Relaxed structures: W2SSeTe2

One point defect at a time was put into W2SSeTe2: Se-on-S antisite; W-on-Te antisite (site 2 of 2). The perfect cell has 24 atoms. Its lattice was held, and the atoms relaxed.

A neutral Se-on-S antisite in W2SSeTe2 (P3m1), 24-atom cell, relaxed in r2SCAN+rVV10 (VASP):
{"group": "P3m1", "cell": {"a": 6.758, "c": 13.567}, "sites": [["S", "3d", 0.1666, 0.3333, 0.6356], ["Se", "1c", "2/3", "1/3", 0.6245], ["Se", "1c", "2/3", "1/3", 0.8644], ["Se", "3d", 0.1663, 0.3327, 0.8676], ["Te", "1a", 0, 0, 0.114], ["Te", "1a", 0, 0, 0.3898], ["Te", "3d", 0.0006, 0.5003, 0.3893], ["Te", "3d", 0.5001, 0.0002, 0.1142], ["W", "1a", 0, 0, 0.7451], ["W", "1c", "2/3", "1/3", 0.2519], ["W", "3d", 0.0046, 0.5023, 0.745], ["W", "3d", 0.1664, 0.3328, 0.2517]]}

A neutral Se-on-S antisite in W2SSeTe2 (P3m1), 24-atom cell, relaxed in rev-vdW-DF2 (VASP):
{"group": "P3m1", "cell": {"a": 6.753, "c": 13.451}, "sites": [["S", "3d", 0.1667, 0.3333, 0.6338], ["Se", "1c", "2/3", "1/3", 0.6222], ["Se", "1c", "2/3", "1/3", 0.867], ["Se", "3d", 0.1663, 0.3326, 0.87], ["Te", "1a", 0, 0, 0.111], ["Te", "1a", 0, 0, 0.3924], ["Te", "3d", 0.0008, 0.5004, 0.3917], ["Te", "3d", 0.5001, 0.0002, 0.1114], ["W", "1a", 0, 0, 0.7451], ["W", "1c", "2/3", "1/3", 0.2517], ["W", "3d", 0.0045, 0.5023, 0.7451], ["W", "3d", 0.1663, 0.3326, 0.2514]]}

A neutral W-on-Te antisite (site 2 of 2) in W2SSeTe2 (P3m1), 24-atom cell, relaxed in r2SCAN+rVV10 (VASP):
{"group": "P3m1", "cell": {"a": 6.758, "c": 13.567}, "sites": [["S", "1c", "2/3", "1/3", 0.6355], ["S", "3d", 0.1673, 0.3346, 0.6357], ["Se", "1c", "2/3", "1/3", 0.8673], ["Se", "3d", 0.1655, 0.331, 0.8666], ["Te", "1a", 0, 0, 0.4006], ["Te", "3d", 0.5002, 0.0004, 0.3885], ["Te", "3d", 0.5004, 0.0008, 0.1112], ["W", "1a", 0, 0, 0.1232], ["W", "1a", 0, 0, 0.7437], ["W", "1c", "2/3", "1/3", 0.2497], ["W", "3d", 0.1536, 0.3072, 0.246], ["W", "3d", 0.5007, 0.0013, 0.7453]]}

A neutral W-on-Te antisite (site 2 of 2) in W2SSeTe2 (P3m1), 24-atom cell, relaxed in rev-vdW-DF2 (VASP):
{"group": "P3m1", "cell": {"a": 6.753, "c": 13.451}, "sites": [["S", "1c", "2/3", "1/3", 0.6331], ["S", "3d", 0.1674, 0.3348, 0.6335], ["Se", "1c", "2/3", "1/3", 0.8699], ["Se", "3d", 0.1654, 0.3308, 0.8689], ["Te", "1a", 0, 0, 0.4025], ["Te", "3d", 0.5002, 0.0005, 0.3916], ["Te", "3d", 0.5007, 0.0014, 0.1083], ["W", "1a", 0, 0, 0.121], ["W", "1a", 0, 0, 0.7433], ["W", "1c", "2/3", "1/3", 0.2497], ["W", "3d", 0.1546, 0.3092, 0.2462], ["W", "3d", 0.501, 0.0019, 0.745]]}
